Relaxed structures: BaCoO3

One point defect at a time was put into BaCoO3: Co vacancy; Ba vacancy. The perfect cell has 30 atoms. Its lattice was held, and the atoms relaxed.

BaCoO3 (P63/mmc), spin-polarized, relaxed in PBEsol (VASP):
{"group": "P6_3/mmc", "cell": {"a": 5.626, "c": 4.703}, "sites": [["Ba", "2d", "1/3", "2/3", 0.75], ["Co", "2a", 0, 0, 0], ["O", "6h", 0.1487, 0.2975, 0.25]]}

A neutral Co vacancy in BaCoO3 (P63/mmc), 30-atom cell, spin-polarized, relaxed in PBEsol (VASP):
{"group": "R-3", "cell": {"a": 9.744, "c": 14.109}, "sites": [["Ba", "18f", 0.0011, 0.3292, 0.9196], ["Co", "3b", 0, 0, 0.5], ["Co", "6c", 0, 0, 0.1518], ["Co", "6c", 0, 0, 0.332], ["O", "18f", 0.0002, 0.8416, 0.9057], ["O", "18f", 0.0007, 0.8548, 0.2497], ["O", "18f", 0.0013, 0.1489, 0.4169]]}

A neutral Ba vacancy in BaCoO3 (P63/mmc), 30-atom cell, spin-polarized, relaxed in PBEsol (VASP):
{"group": "R32", "cell": {"a": 9.744, "c": 14.109}, "sites": [["Ba", "6c", 0, 0, 0.3348], ["Ba", "9e", 0, 0.3424, 0.5], ["Co", "18f", 0.0009, 0.665, 0.252], ["O", "9d", 0, 0.5154, 0], ["O", "9e", 0, 0.8164, 0.5], ["O", "18f", 0.0031, 0.811, 0.1688], ["O", "18f", 0.0052, 0.5217, 0.335]]}
